Computed properties of Ta2Cr2CN3 (C2/m)

Ta2Cr2CN3 was built from Ta2Nb2CN3 (C2/m; itself made from NbN by substitution) by replacing Nb by Cr.

How was it computed?
We optimised the atoms and lattice with plane-wave PBEsol in VASP, keeping the symmetry. For comparison we relaxed it with the machine-learned potential MACE-MPA-0.

Computing times, on virtual CPUs of a shared server
Method | k-points | One run
PBEsol (VASP) | 12×8×12 | 2.8 min on 4 CPUs
r2SCAN (VASP) | 12×8×12 | 3.1 min on 6 CPUs
MACE-MPA-0 | n/a | under 1 s on 1 CPU
One run is the wall time to compute the 8-atom cell from scratch, at fixed geometry with those k-points, plus any analysis of its bands, orbitals and charges, which differs between methods.

The density of states is a broadened average over interpolated bands, and can be 20% or more from the value at the Fermi level itself. The properties listed below are for a state with no moment on Cr. The formation energy's elemental references include diamond-cubic C.

What does the calculation predict?
Property | Method and value
Formation energy (eV/atom) | PBEsol gives −0.734, MACE-MPA-0 gives −0.572
Volume per atom (Å³) | PBEsol gives 9.35, MACE-MPA-0 gives 9.46
Bulk modulus (GPa) | MACE-MPA-0 gives 195
Density of states at E_F (states/eV per atom) | PBEsol gives 0.37

It has no band gap in PBEsol, and the states at the Fermi level are mainly Cr d.

What is known of its stability?
At 0 K, MACE-MPA-0 finds no imaginary vibration in a supercell of 32 atoms.

Where are the atoms?
The crystal is monoclinic (C2/m). Its primitive cell in POSCAR format:
Ta2Cr2CN3
1.0
0 2.8855 0
-2.081 0 4.4321
5.8652 -1.4427 -0.0392
C N Cr Ta
1 3 2 2
Direct
0.5 0.5 0
0 0 0
0.7531 0.775 0.5062
0.2469 0.225 0.4938
0.6253 0.9584 0.2505
0.3747 0.0416 0.7495
0.8761 0.5463 0.7521
0.1239 0.4537 0.2479